Relaxed structures: MoWRu6Ge8

In MoWRu6Ge8, every Ru atom was replaced by Ir or Pt. Each began in the structure of MoWRu6Ge8, and the atoms and the lattice relaxed within its symmetry.

MoWIr6Ge8 (R3), relaxed in PBEsol (GPAW):
{"group": "R3", "cell": {"a": 6.958, "c": 17.188}, "sites": [["Ge", "3a", 0, 0, 0.0451], ["Ge", "3a", 0, 0, 0.5442], ["Ge", "9b", 0.0559, 0.2741, 0.3168], ["Ge", "9b", 0.0565, 0.2754, 0.8174], ["Ir", "9b", 0.0039, 0.7589, 0.438], ["Ir", "9b", 0.0042, 0.7595, 0.9387], ["Mo", "3a", 0, 0, 0.189], ["W", "3a", 0, 0, 0.6888]]}

MoWPt6Ge8 (R3), relaxed in PBEsol (GPAW):
{"group": "R3", "cell": {"a": 7.115, "c": 16.87}, "sites": [["Ge", "3a", 0, 0, 0.0483], ["Ge", "3a", 0, 0, 0.5474], ["Ge", "9b", 0.0613, 0.2715, 0.3169], ["Ge", "9b", 0.0621, 0.4583, 0.4832], ["Mo", "3a", 0, 0, 0.1998], ["Pt", "9b", 0.1256, 0.7207, 0.6007], ["Pt", "9b", 0.1304, 0.7278, 0.101], ["W", "3a", 0, 0, 0.6989]]}
